Relaxed structures: GeSb2Te4

In GeSb2Te4, every Te atom was replaced by S or Se. Each began in the structure of GeSb2Te4, and the atoms and the lattice relaxed within its symmetry.

GeSb2Te4 (I-4m2), unstable to distortion according to a learned potential, relaxed in r2SCAN (VASP):
{"group": "I-4m2", "cell": {"a": 6.079, "c": 12.041}, "sites": [["Ge", "2a", 0, 0, 0], ["Sb", "2b", 0, 0, 0.5], ["Sb", "2d", 0, 0.5, 0.75], ["Te", "4e", 0, 0, 0.2463], ["Te", "4f", 0, 0.5, 0.003]]}

GeSb2S4 (I-4m2), unstable to distortion according to a learned potential, relaxed in r2SCAN (VASP):
{"group": "I-4m2", "cell": {"a": 5.455, "c": 10.81}, "sites": [["Ge", "2a", 0, 0, 0], ["S", "4e", 0, 0, 0.2485], ["S", "4f", 0, 0.5, 0.0001], ["Sb", "2b", 0, 0, 0.5], ["Sb", "2d", 0, 0.5, 0.75]]}

GeSb2Se4 (I-4m2), unstable to distortion according to a learned potential, relaxed in r2SCAN (VASP):
{"group": "I-4m2", "cell": {"a": 5.694, "c": 11.256}, "sites": [["Ge", "2a", 0, 0, 0], ["Sb", "2b", 0, 0, 0.5], ["Sb", "2d", 0, 0.5, 0.75], ["Se", "4e", 0, 0, 0.2476], ["Se", "4f", 0, 0.5, 0.0022]]}
